Relaxed structures: Sr4SbAsBr2

In Sr4SbAsBr2, every Sr atom was replaced by Ca, Ba or Pb. Each began in the structure of Sr4SbAsBr2, and the atoms and the lattice relaxed within its symmetry.

Sr4SbAsBr2 (I-4m2), relaxed in r2SCAN (VASP):
{"group": "I-4m2", "cell": {"a": 6.432, "c": 13.488}, "sites": [["As", "2d", 0, 0.5, 0.75], ["Br", "2a", 0, 0, 0], ["Br", "2c", 0, 0.5, 0.25], ["Sb", "2b", 0, 0, 0.5], ["Sr", "4e", 0, 0, 0.2597], ["Sr", "4f", 0, 0.5, 0.5249]]}

Sr4SbAsBr2 (I-4m2), relaxed in AM05 (VASP):
{"group": "I-4m2", "cell": {"a": 6.385, "c": 13.411}, "sites": [["As", "2d", 0, 0.5, 0.75], ["Br", "2a", 0, 0, 0], ["Br", "2c", 0, 0.5, 0.25], ["Sb", "2b", 0, 0, 0.5], ["Sr", "4e", 0, 0, 0.2599], ["Sr", "4f", 0, 0.5, 0.5249]]}

Sr4SbAsBr2 (I-4m2), relaxed in LDA (SIESTA):
{"group": "I-4m2", "cell": {"a": 6.287, "c": 12.922}, "sites": [["As", "2d", 0, 0.5, 0.75], ["Br", "2a", 0, 0, 0], ["Br", "2c", 0, 0.5, 0.25], ["Sb", "2b", 0, 0, 0.5], ["Sr", "4e", 0, 0, 0.2556], ["Sr", "4f", 0, 0.5, 0.5191]]}

Ca4SbAsBr2 (I-4m2), relaxed in PBEsol (GPAW):
{"group": "I-4m2", "cell": {"a": 6.019, "c": 12.667}, "sites": [["As", "2d", 0, 0.5, 0.75], ["Br", "2a", 0, 0, 0], ["Br", "2c", 0, 0.5, 0.25], ["Ca", "4e", 0, 0, 0.2595], ["Ca", "4f", 0, 0.5, 0.5252], ["Sb", "2b", 0, 0, 0.5]]}

Ca4SbAsBr2 (I-4m2), relaxed in AM05 (VASP):
{"group": "I-4m2", "cell": {"a": 6.031, "c": 12.855}, "sites": [["As", "2d", 0, 0.5, 0.75], ["Br", "2a", 0, 0, 0], ["Br", "2c", 0, 0.5, 0.25], ["Ca", "4e", 0, 0, 0.2618], ["Ca", "4f", 0, 0.5, 0.5284], ["Sb", "2b", 0, 0, 0.5]]}

Ca4SbAsBr2 (I-4m2), relaxed in LDA (SIESTA):
{"group": "I-4m2", "cell": {"a": 5.956, "c": 12.334}, "sites": [["As", "2d", 0, 0.5, 0.75], ["Br", "2a", 0, 0, 0], ["Br", "2c", 0, 0.5, 0.25], ["Ca", "4e", 0, 0, 0.2565], ["Ca", "4f", 0, 0.5, 0.5217], ["Sb", "2b", 0, 0, 0.5]]}

Ba4SbAsBr2 (I-4m2), relaxed in PBEsol (GPAW):
{"group": "I-4m2", "cell": {"a": 6.72, "c": 13.74}, "sites": [["As", "2d", 0, 0.5, 0.75], ["Ba", "4e", 0, 0, 0.2555], ["Ba", "4f", 0, 0.5, 0.5183], ["Br", "2a", 0, 0, 0], ["Br", "2c", 0, 0.5, 0.25], ["Sb", "2b", 0, 0, 0.5]]}

Ba4SbAsBr2 (I-4m2), relaxed in AM05 (VASP):
{"group": "I-4m2", "cell": {"a": 6.743, "c": 13.905}, "sites": [["As", "2d", 0, 0.5, 0.75], ["Ba", "4e", 0, 0, 0.2576], ["Ba", "4f", 0, 0.5, 0.5215], ["Br", "2a", 0, 0, 0], ["Br", "2c", 0, 0.5, 0.25], ["Sb", "2b", 0, 0, 0.5]]}

Ba4SbAsBr2 (I-4m2), relaxed in LDA (SIESTA):
{"group": "I-4m2", "cell": {"a": 6.64, "c": 13.491}, "sites": [["As", "2d", 0, 0.5, 0.75], ["Ba", "4e", 0, 0, 0.2541], ["Ba", "4f", 0, 0.5, 0.5165], ["Br", "2a", 0, 0, 0], ["Br", "2c", 0, 0.5, 0.25], ["Sb", "2b", 0, 0, 0.5]]}

Pb4SbAsBr2 (I-4m2), relaxed in PBEsol (GPAW):
{"group": "I-4m2", "cell": {"a": 6.229, "c": 12.862}, "sites": [["As", "2d", 0, 0.5, 0.75], ["Br", "2a", 0, 0, 0], ["Br", "2c", 0, 0.5, 0.25], ["Pb", "4e", 0, 0, 0.2656], ["Pb", "4f", 0, 0.5, 0.5312], ["Sb", "2b", 0, 0, 0.5]]}

Pb4SbAsBr2 (I-4m2), relaxed in SOGGA (VASP):
{"group": "I-4m2", "cell": {"a": 6.207, "c": 12.789}, "sites": [["As", "2d", 0, 0.5, 0.75], ["Br", "2a", 0, 0, 0], ["Br", "2c", 0, 0.5, 0.25], ["Pb", "4e", 0, 0, 0.2643], ["Pb", "4f", 0, 0.5, 0.5302], ["Sb", "2b", 0, 0, 0.5]]}

Pb4SbAsBr2 (I-4m2), relaxed in AM05 (VASP):
{"group": "I-4m2", "cell": {"a": 6.253, "c": 13.05}, "sites": [["As", "2d", 0, 0.5, 0.75], ["Br", "2a", 0, 0, 0], ["Br", "2c", 0, 0.5, 0.25], ["Pb", "4e", 0, 0, 0.268], ["Pb", "4f", 0, 0.5, 0.5337], ["Sb", "2b", 0, 0, 0.5]]}

Pb4SbAsBr2 (I-4m2), relaxed in LDA (SIESTA):
{"group": "I-4m2", "cell": {"a": 6.211, "c": 12.692}, "sites": [["As", "2d", 0, 0.5, 0.75], ["Br", "2a", 0, 0, 0], ["Br", "2c", 0, 0.5, 0.25], ["Pb", "4e", 0, 0, 0.263], ["Pb", "4f", 0, 0.5, 0.5273], ["Sb", "2b", 0, 0, 0.5]]}

Ba4SbAsBr2 (I-4m2), held on the lattice of Sr4SbAsBr2, relaxed in r2SCAN (VASP):
{"group": "I-4m2", "cell": {"a": 6.431, "c": 13.49}, "sites": [["As", "2d", 0, 0.5, 0.75], ["Ba", "4e", 0, 0, 0.2526], ["Ba", "4f", 0, 0.5, 0.5161], ["Br", "2a", 0, 0, 0], ["Br", "2c", 0, 0.5, 0.25], ["Sb", "2b", 0, 0, 0.5]]}

Ba4SbAsBr2 (I-4m2), held on the lattice of Sr4SbAsBr2, relaxed in PBEsol (GPAW):
{"group": "I-4m2", "cell": {"a": 6.357, "c": 13.207}, "sites": [["As", "2d", 0, 0.5, 0.75], ["Ba", "4e", 0, 0, 0.2505], ["Ba", "4f", 0, 0.5, 0.5124], ["Br", "2a", 0, 0, 0], ["Br", "2c", 0, 0.5, 0.25], ["Sb", "2b", 0, 0, 0.5]]}

Ba4SbAsBr2 (I-4m2), held on the lattice of Sr4SbAsBr2, relaxed in AM05 (VASP):
{"group": "I-4m2", "cell": {"a": 6.384, "c": 13.413}, "sites": [["As", "2d", 0, 0.5, 0.75], ["Ba", "4e", 0, 0, 0.2525], ["Ba", "4f", 0, 0.5, 0.516], ["Br", "2a", 0, 0, 0], ["Br", "2c", 0, 0.5, 0.25], ["Sb", "2b", 0, 0, 0.5]]}

Ba4SbAsBr2 (I-4m2), held on the lattice of Sr4SbAsBr2, relaxed in LDA (SIESTA):
{"group": "I-4m2", "cell": {"a": 6.287, "c": 12.922}, "sites": [["As", "2d", 0, 0.5, 0.75], ["Ba", "4e", 0, 0, 0.2493], ["Ba", "4f", 0, 0.5, 0.5104], ["Br", "2a", 0, 0, 0], ["Br", "2c", 0, 0.5, 0.25], ["Sb", "2b", 0, 0, 0.5]]}
